Crystal record: NaPO3 (R-3c)

NaPO3 was built from NaNbO3 (R3c) by replacing Nb by P.

How was it computed?
LDA: plane-wave DFT (Quantum ESPRESSO), gave the structure
B3LYP: hybrid DFT (VASP), at the LDA geometry
MACE-MPA-0+D3(BJ): machine-learned potential, relaxed for itself

Computing times, on virtual CPUs of a shared server
Method | k-points | One run
LDA (Quantum ESPRESSO) | 6×6×6 | 3.4 min on 1 CPU
B3LYP (VASP) | 3×3×3 | not given
MACE-MPA-0+D3(BJ) | n/a | under 1 s on 1 CPU
One run is the wall time to compute the 10-atom cell from scratch, at fixed geometry with those k-points, plus any analysis of its bands, orbitals and charges, which differs between methods.

The formation energy's elemental references include orthorhombic P.

Where are the atoms?
The crystal is trigonal (R-3c). Its primitive cell in POSCAR format:
NaPO3
1.0
2.395 1.3828 3.8773
-2.395 1.3828 3.8773
0 -2.7655 3.8773
O Na P
6 2 2
Direct
0.8087 0.7027 0.2557
0.7027 0.2557 0.8087
0.2557 0.8087 0.7027
0.3087 0.7557 0.2027
0.2027 0.3087 0.7557
0.7557 0.2027 0.3087
0.2557 0.2557 0.2557
0.7557 0.7557 0.7557
0.0057 0.0057 0.0057
0.5057 0.5057 0.5057

Na has 3 O at 2.14 Å; P has 6 O at 1.71 Å.

What is known of its stability?
At 0 K, MACE-MPA-0+D3(BJ) finds no imaginary vibration in a supercell of 80 atoms.

What does the calculation predict?
Band gap (eV): LDA gives 1.92, B3LYP gives 3.76
Formation energy (eV/atom): LDA gives −2.067, MACE-MPA-0+D3(BJ) gives −1.900
Volume per atom (Å³): LDA gives 7.70, MACE-MPA-0+D3(BJ) gives 8.17
Bulk modulus (GPa): MACE-MPA-0+D3(BJ) gives 242
Harmonic-mean electron mass (m_e): LDA gives 1.059
Harmonic-mean hole mass (m_e): LDA gives 1.60

In LDA the gap is direct; the valence edge is mainly O p; the conduction edge is mainly O p and P s.